Monoclinic SnSi5P6 from first principles

SnSi5P6 was built from GeP (R3m) by replacing Ge by Sn, then replacing 83.3% of the Sn by Si in an ordered pattern.

The geometry is from r2SCAN+rVV10 (our DFT code, 500 eV cutoff) under symmetry constraints. Single-point runs followed with the hybrid HSE06 (VASP). Values from rVV10 (our DFT code) follow a separate relaxation.

Computing times, on virtual CPUs of a shared AMD EPYC server
Method | k-points | One run
r2SCAN+rVV10 (our DFT code) | 5×5×4 | 85 s on 1 CPU
rVV10 (our DFT code) | 5×5×4 | 50 s on 1 CPU
r2SCAN (VASP) | 5×5×4 | not given
HSE06 (VASP) | 6×6×4 | not given
RPA@r2SCAN (VASP) | n/a | not given
One run is the wall time to compute the 12-atom cell from scratch, at fixed geometry with those k-points, plus any analysis of its bands, orbitals and charges, which differs between methods. HSE06 (VASP) takes its exact exchange from every second k-point along each axis. The RPA's time for a cell covers about twenty starts of its program, on the primitive cell and several k-meshes, which count as one run.

The formation energy's elemental references include orthorhombic P.

Band gap (eV): r2SCAN+rVV10 gives 0.39, HSE06 gives 0.82, rVV10 gives 0.18
Formation energy (eV/atom): r2SCAN+rVV10 gives −0.115, rVV10 gives −0.089
Volume per atom (Å³): r2SCAN+rVV10 gives 21.50, rVV10 gives 22.02
Bulk modulus (GPa): rVV10 gives 41
Harmonic-mean hole mass (m_e): r2SCAN+rVV10 gives 0.39
Shear modulus (GPa): rVV10 gives 27

In r2SCAN+rVV10 the gap is indirect; the valence edge is mainly P p.

At 0 K, r2SCAN+rVV10 finds no imaginary vibration at the zone centre. Its r2SCAN+rVV10 energy of mixing from SnP and SiP in the R3m structure is +23 meV/atom. The RPA's numerical error is about 5 meV per atom in a crystal with a clear gap and 15 in one without, or at times three times that, so it doesn't resolve smaller differences. In RPA@r2SCAN (VASP), at the r2SCAN+rVV10 geometry, this crystal's formation energy from the elements is −0.118 eV/atom, and its energy of mixing from SnP and SiP in the R3m structure is 24.3 meV/atom.

Monoclinic, Cm (No. 8), with a = 6.202 Å, b = 10.740 Å, c = 8.016 Å, β = 104.9°
P 4b (0.284, 0.3302, 0.862), 2a (0.293, 0, 0.860), 4b (0.463, 0.3170, 0.439), 2a (0.513, 0, 0.441)
Si 2a (0.992, 0, 0.974), 4b (0.498, 0.1665, 0.994), 4b (0.100, 0.3336, 0.301)
Sn 2a (0.102, 0, 0.305)